Relaxed structures: Mg4GeSiO8

In Mg4GeSiO8, every Ge atom was replaced by Ti or W. Each began in the structure of Mg4GeSiO8, and the atoms and the lattice relaxed within its symmetry.

Mg4WSiO8 (P3m1), held on the lattice of Mg4GeSiO8, relaxed in r2SCAN (VASP):
{"group": "P3m1", "cell": {"a": 5.955, "c": 4.856}, "sites": [["Mg", "1a", 0, 0, 0.0227], ["Mg", "3d", 0.0094, 0.5047, 0.4899], ["O", "1b", "1/3", "2/3", 0.2636], ["O", "1c", "2/3", "1/3", 0.6651], ["O", "3d", 0.1888, 0.3776, 0.7843], ["O", "3d", 0.3447, 0.1723, 0.2513], ["Si", "1b", "1/3", "2/3", 0.9298], ["W", "1c", "2/3", "1/3", 0.0423]]}

Mg4WSiO8 (P3m1), held on the lattice of Mg4GeSiO8, relaxed in PBEsol (VASP):
{"group": "P3m1", "cell": {"a": 5.968, "c": 4.871}, "sites": [["Mg", "1a", 0, 0, 0.0197], ["Mg", "3d", 0.0095, 0.5048, 0.4906], ["O", "1b", "1/3", "2/3", 0.2662], ["O", "1c", "2/3", "1/3", 0.6653], ["O", "3d", 0.1881, 0.3762, 0.7848], ["O", "3d", 0.3473, 0.1736, 0.2504], ["Si", "1b", "1/3", "2/3", 0.9315], ["W", "1c", "2/3", "1/3", 0.0398]]}
